Computed properties of ZrNiCuAl (P-6m2)

The starting structure is a calculated one from the Open Quantum Materials Database.

r2SCAN: meta-GGA DFT, gave the structure
PBEsol: plane-wave DFT, relaxed for itself
SevenNet-l3i5: machine-learned potential, relaxed for itself

Computing times, on virtual CPUs of a shared AMD EPYC server
Method | k-points | One run
r2SCAN | 11×11×5 | 70 s on 1 CPU
PBEsol | 11×11×5 | 48 s on 1 CPU
r2SCAN+SOC | 11×11×5 | 3.2 min on 4 CPUs
HSE06 | 9×9×4 | 56 s on 6 CPUs
HISS | 9×9×4 | 60 s on 6 CPUs
SevenNet-l3i5 | n/a | under 1 s on 1 CPU
PBEsol+DMFT (w2dynamics) | 14×14×6 | not given
One run is the wall time to compute the 8-atom cell from scratch, at fixed geometry with those k-points, plus any analysis of its bands, orbitals and charges, which differs between methods. DMFT's k-points and times are for primitive cells, which can have fewer atoms, and one run covers its bands and all the iterations of its loop.

The properties listed below are for a state with no moment on Ni. The resistivity is only the part that phonons cause in a perfect, ordered crystal, by the Boltzmann equation with harmonic phonons and no thermal expansion. In tests, half of 74 compounds measured 1.1 to 2 times r2SCAN's value, or 1.2 to 2.1 times PBEsol's, in part from their defects. A quarter measured more, carbides often several times as much, and a few about a third less than was computed. The mean over directions is the inverse of the mean conductivity, and is near a polycrystal's value.

data_ZrNiCuAl
_symmetry_space_group_name_H-M 'P-6m2'
_symmetry_Int_Tables_number 187
_cell_length_a 4.143
_cell_length_b 4.143
_cell_length_c 8.004
_cell_angle_alpha 90
_cell_angle_beta 90
_cell_angle_gamma 120
loop_
_atom_site_label
_atom_site_fract_x
_atom_site_fract_y
_atom_site_fract_z
Al1 0.3333 0.6667 0.2581
Ni1 0.6667 0.3333 0.3296
Cu1 0 0 0.1637
Zr1 0.6667 0.3333 0
Zr2 0 0 0.5

At 0 K, r2SCAN finds no imaginary vibration in a supercell of 256 atoms.

Formation energy (eV/atom): r2SCAN gives −0.517, PBEsol gives −0.511, SevenNet-l3i5 gives −0.490
Volume per atom (Å³): r2SCAN gives 14.87, PBEsol gives 14.64, SevenNet-l3i5 gives 15.27
Resistivity from phonons at 300 K (mean over directions), in μΩ cm: r2SCAN gives 50.0, PBEsol gives 48.3
Bulk modulus (GPa): PBEsol gives 151, SevenNet-l3i5 gives 130

It has no band gap in r2SCAN. It has none in HSE06 or HISS either. Dynamical mean-field theory (PBEsol+DMFT in w2dynamics; U = 8.5 eV and J = 0.93 eV on Ni d) describes the paramagnet at 600 K. Such results depend on U and J. The paramagnet is a Fermi liquid. It has a mass enhancement of 1.1 and no large unscreened d moment.